Crystal record: SrMn2Al2O7 (C2/c)

The starting structure is that of SrAl4O7 (C2/c), with the Al on one of its sites replaced by Mn.

VASP relaxed the atoms and the lattice in PBE+U, with PBE PAW potentials (O, Al, Mn_pv, Sr_sv), a 520 eV cutoff, Gaussian smearing of 0.05 eV, U = 3.9 eV on Mn d and 3×3×4 k-points along the computed cell's own vectors. r2SCAN was run once at that geometry, with no U, from the same starting spins. The spins are collinear and spin–orbit coupling is left out, so no moment has an orbital part. An atom's moment is the part within a sphere round it, so the atoms' moments needn't add up to the cell's. In a test, such moments on V to Ni lay typically 0.2 to 0.4 μB from measured ordered moments. In a test, a search of spin orders like the one below ended with antiparallel spins for three in four known antiferromagnets, and with parallel ones for seven in eight ferromagnets.

Computing times, on virtual CPUs of a shared Intel Xeon server
Method | k-points | Work | Runs | Total CPU time
PBE+U (VASP) | 3×3×4 | 1 cell of 24 atoms, relaxed | 6 | 2.7 h
r2SCAN (VASP) | 3×3×4 | 1 cell of 24 atoms, fixed geometry | 1 | 69 min
A total includes any relaxation, mostly from another method's geometry, and further runs for band edges, spin states, other properties or references, whose cells and meshes can differ.

A machine-learned potential finds that the relaxed structure, once disturbed, distorts and gains about 34 meV per atom or more. The PBE+U formation energy is against the pure elements, each relaxed by the same method but with no U on Mn. It includes the fitted corrections of Wang et al. (2021) that the Materials Project uses: −0.687 eV for each O and −1.668 eV for each Mn. In a test on known compounds, such values lay typically 0.05 eV per atom from measured enthalpies, and over 0.18 in one case of ten. It doesn't show whether the crystal is stable against other compounds.

The crystal is monoclinic (C2/c). Its 24-atom cell in fractional coordinates:
a, b, c = 8.261, 8.261, 5.748 Å; α, β, γ = 101.97°, 101.97°, 67.11°
O 0.3634 0.2768 0.9366
O 0.7232 0.6366 0.5634
O 0.6366 0.7232 0.0634
O 0.2768 0.3634 0.4366
O 0.6327 0.1531 0.3449
O 0.8469 0.3673 0.1551
O 0.3673 0.8469 0.6551
O 0.1531 0.6327 0.8449
O 0.8224 0.9264 0.9338
O 0.0736 0.1776 0.5662
O 0.5345 0.4655 0.75
O 0.4655 0.5345 0.25
O 0.9264 0.8224 0.4338
O 0.1776 0.0736 0.0662
Al 0.4423 0.3315 0.252
Al 0.6685 0.5577 0.248
Al 0.5577 0.6685 0.748
Al 0.3315 0.4423 0.752
Mn 0.7231 0.9216 0.1924
Mn 0.0784 0.2769 0.3076
Mn 0.2769 0.0784 0.8076
Mn 0.9216 0.7231 0.6924
Sr 0.1826 0.8174 0.25
Sr 0.8174 0.1826 0.75

Spin moments in μB, in the same order of atoms:
PBE+U: 0.01 0.01 0.01 0.01 −0.03 −0.03 −0.03 −0.03 −0.04 −0.04 −0.01 −0.01 −0.04 −0.04 0.01 0.01 0.01 0.01 3.89 3.89 3.89 3.89 0.01 0.01
r2SCAN: 0.03 0.03 0.03 0.03 0.02 0.02 0.02 0.02 0.02 0.02 0.00 0.00 0.02 0.02 0.01 0.01 0.01 0.01 3.71 3.71 3.71 3.71 0.01 0.01

Net spin moment of the 24-atom cell: PBE+U gives 16.00 μB, r2SCAN gives 15.99 μB
Formation energy: PBE+U gives −2.726 eV/atom
Volume: PBE+U gives 14.59 Å³ per atom

In PBE+U the state given has parallel spins, and a gap at the computed k-points. Its spins started with sizes of 5 μB on Mn. The crystal was first relaxed from a start with parallel spins, and two other patterns of signs were then tried at that geometry. The first state is the one given. The nearest other had antiparallel spins that cancel, and lay within 1 meV per atom of Mn of it, above or below. So small a difference leaves the true order open. The relaxation kept the symmetry of the atoms and their starting spins. Any distortions of under 0.02 Å were then averaged out.